Monoclinic Bi3SbS2Se2Te2 from first principles

This crystal was derived from Sb2SSeTe (P21/m; itself made from Sb2Te3 by substitution) by replacing 75% of the Sb by Bi in an ordered pattern.

Method
The geometry is from HSE06+D3 (VASP, 450 eV cutoff) under symmetry constraints. Values from r2SCAN+D3(BJ) (VASP) follow a separate relaxation.

Computing times, on virtual CPUs of a shared Intel Xeon server
Method | k-points | One run
HSE06+D3 (VASP) | 2×4×2 | 11 min on 16 CPUs
r2SCAN+D3(BJ) (VASP) | 5×8×4 | 3.7 min on 6 CPUs
r2SCAN-L (VASP) | 5×8×4 | 8.1 min on 2 CPUs
G0W0@r2SCAN (VASP) | 2×4×2 | 25 min on 16 CPUs
evGW0@r2SCAN (VASP) | 2×3×2 | 17 min on 16 CPUs
One run is the wall time to compute the 10-atom cell from scratch, at fixed geometry with those k-points, plus any analysis of its bands, orbitals and charges, which differs between methods. Semilocal runs correct the energies, forces and stresses of HSE06+D3 (VASP) for a coarse k-mesh, and a single run's time leaves them out.

Spin-orbit coupling is left out of the properties listed below, though the crystal holds Bi, Sb and Te. The formation energy's elemental references include the S8 molecule. HSE06+D3 (VASP): In tests on layered crystals, this functional mostly had a layer's own lattice within 1%, but put the layers 2 to 3% too far apart. The HSE06+D3 k-mesh is coarse, which can put its gap about 0.05 eV off.

Structure
data_Bi3SbS2Se2Te2
_symmetry_space_group_name_H-M 'Pm'
_symmetry_Int_Tables_number 6
_cell_length_a 7.15
_cell_length_b 4.125
_cell_length_c 10.53
_cell_angle_alpha 90
_cell_angle_beta 105.36
_cell_angle_gamma 90
loop_
_atom_site_label
_atom_site_fract_x
_atom_site_fract_y
_atom_site_fract_z
S1 0.952 0.5 0.6837
S2 0.0391 0 0.323
Se1 0.7489 0.5 0.9906
Se2 0.2478 0 0.0033
Bi1 0.3371 0.5 0.8133
Bi2 0.1512 0.5 0.189
Sb1 0.8489 0 0.8116
Bi3 0.6636 0 0.1845
Te1 0.564 0.5 0.3642
Te2 0.4474 0 0.6369

Stability
Its HSE06+D3 energy of mixing from Sb2SSeTe and Bi2SSeTe in the P21/m structure is +10 meV/atom.

Properties
Property | Method and value
Band gap (eV) | HSE06+D3 gives 0.75, r2SCAN+D3(BJ) gives 0.57
Formation energy (eV/atom) | r2SCAN+D3(BJ) gives −0.337
Volume per atom (Å³) | HSE06+D3 gives 29.95, r2SCAN+D3(BJ) gives 30.10
Harmonic-mean electron mass (m_e) | r2SCAN+D3(BJ) gives 0.171

In HSE06+D3 the gap is indirect; the conduction edge is mainly Bi p and Sb p. The self-consistent evGW0@r2SCAN in the program VASP gives a band gap of 0.69 eV. Rev-vdW-DF2 in the program VASP disagrees on the band gap, giving 0.19 eV.